Crystal record: LiZnNO4 (I-4)

LiZnNO4 was built from LiZnPO4 (I-4) by replacing P by N.

The geometry is from HSE06 (our DFT code, 420 eV cutoff) under symmetry constraints. Single-point runs followed with RPA@r2SCAN (VASP). Values from r2SCAN (our DFT code) and the machine-learned potential SevenNet-l3i5+D3(BJ) follow a separate relaxation.

Computing times, on virtual CPUs of a shared AMD EPYC server
Method | k-points | One run
HSE06 (our DFT code) | 7×7×7 | 47 s on 2 CPUs
r2SCAN (our DFT code) | 7×7×7 | 27 s on 1 CPU
r2SCAN+rVV10 (our DFT code) | 7×7×7 | 14 s on 1 CPU
MS-PBEl (VASP) | 7×7×7 | not given
M06 (VASP) | 4×4×4 | not given
RPA@r2SCAN (VASP) | n/a | not given
HSE06+BSE (VASP) | 7×7×7 | not given
SevenNet-l3i5+D3(BJ) | n/a | under 1 s on 1 CPU
One run is the wall time to compute the 7-atom cell from scratch, at fixed geometry with those k-points, plus any analysis of its bands, orbitals and charges, which differs between methods. The time of a method with +BSE in its name includes its semilocal bands and screening, but not the run whose gap it borrows. The RPA's time for a cell covers about twenty starts of its program, on the primitive cell and several k-meshes, which count as one run.

The RPA's numerical error is about 5 meV per atom in a crystal with a clear gap and 15 in one without, or at times three times that, so it doesn't resolve smaller differences.

Band gap (eV): HSE06 gives 6.38, r2SCAN gives 4.98
Formation energy (eV/atom): HSE06 gives −0.907, r2SCAN gives −0.957, RPA@r2SCAN gives −0.947, SevenNet-l3i5+D3(BJ) gives −0.902
Volume per atom (Å³): HSE06 gives 10.44, r2SCAN gives 10.36, SevenNet-l3i5+D3(BJ) gives 10.71
Bulk modulus (GPa): SevenNet-l3i5+D3(BJ) gives 74
Harmonic-mean electron mass (m_e): r2SCAN gives 0.567
Shear modulus (GPa): SevenNet-l3i5+D3(BJ) gives 27
Debye temperature from elasticity (K): SevenNet-l3i5+D3(BJ) gives 429

In HSE06 the gap is indirect. Excitons were added by the Bethe-Salpeter equation (HSE06+BSE, in VASP), on r2SCAN bands moved rigidly to the gap of HSE06. In tests, such excitons' binding energies lay 10 to 90% above those of published calculations. The ions are held still. In a polar crystal their screening weakens the real binding, at times severalfold if it is well under 1 eV. The equation's k-mesh and limited bands can put its refractive index 5% off, or 10% near the absorption edge. HSE06's gap is often 1 to 3 eV too narrow in a wide-gap crystal, and about 1 eV in a thin film, which puts the excitons too low by as much, and an index up to 15% too high. In HSE06+BSE, the lowest direct exciton's binding energy is 1.51 eV, the lowest bright exciton's energy is 5.73 eV and the mean refractive index at 589 nm is 1.72. The binding energy counts from the smallest direct gap, and that exciton is bright. The cohesive energies that follow leave out zero-point motion and spin-orbit coupling. Auxiliary-field quantum Monte Carlo (AFQMC, in our DFT code with VASP) gives a cohesive energy of 3.65 ± 0.08 eV/atom at the HSE06 geometry, while PBEsol gives 4.13, r2SCAN gives 3.67, Hartree-Fock gives 1.70 and the RPA on Hartree-Fock's orbitals gives 3.21.

At 0 K, HSE06 finds no imaginary vibration at the zone centre.

data_LiZnNO4
_symmetry_space_group_name_H-M 'I-4'
_symmetry_Int_Tables_number 82
_cell_length_a 4.669
_cell_length_b 4.669
_cell_length_c 6.703
_cell_angle_alpha 90
_cell_angle_beta 90
_cell_angle_gamma 90
loop_
_atom_site_label
_atom_site_fract_x
_atom_site_fract_y
_atom_site_fract_z
Li1 0 0 0
O1 0.326 0.1677 0.1367
N1 0.5 0 0.25
Zn1 0 0 0.5

Li has 4 O at 1.94 Å; Zn has 4 O at 1.98 Å; N has 4 O at 1.36 Å.